Relaxed structures: C2N2S2Se

In C2N2S2Se at 1 GPa, every S atom was replaced by O or Te. Each began in the structure of C2N2S2Se, and the atoms and the lattice relaxed at 1 GPa within its symmetry.

C2N2O2Se (Pnma), at 1 GPa, relaxed in r2SCAN+D3(BJ):
{"group": "Pnma", "cell": {"a": 9.362, "b": 11.389, "c": 3.77}, "sites": [["C", "8d", 0.1414, 0.1135, 0.4693], ["N", "8d", 0.2477, 0.1207, 0.6496], ["O", "8d", 0.039, 0.1, 0.2951], ["Se", "4c", 0.1599, 0.75, 0.3306]]}

C2N2O2Se (Pnma), at 1 GPa, relaxed in rVV10:
{"group": "Pnma", "cell": {"a": 9.511, "b": 11.481, "c": 3.707}, "sites": [["C", "8d", 0.1476, 0.1132, 0.4824], ["N", "8d", 0.2452, 0.6187, 0.1606], ["O", "8d", 0.0429, 0.1016, 0.3113], ["Se", "4c", 0.1481, 0.75, 0.336]]}

C2N2Te2Se (Pnma), at 1 GPa, relaxed in r2SCAN+D3(BJ):
{"group": "Pnma", "cell": {"a": 10.46, "b": 14.033, "c": 4.364}, "sites": [["C", "8d", 0.2244, 0.1031, 0.4742], ["N", "8d", 0.1801, 0.5962, 0.1087], ["Se", "4c", 0.0317, 0.75, 0.5087], ["Te", "8d", 0.0596, 0.1075, 0.2152]]}

C2N2Te2Se (Pnma), at 1 GPa, relaxed in rVV10:
{"group": "Pnma", "cell": {"a": 10.555, "b": 14.157, "c": 4.326}, "sites": [["C", "8d", 0.2282, 0.1031, 0.4747], ["N", "8d", 0.1747, 0.597, 0.1049], ["Se", "4c", 0.0307, 0.75, 0.4983], ["Te", "8d", 0.061, 0.1064, 0.214]]}
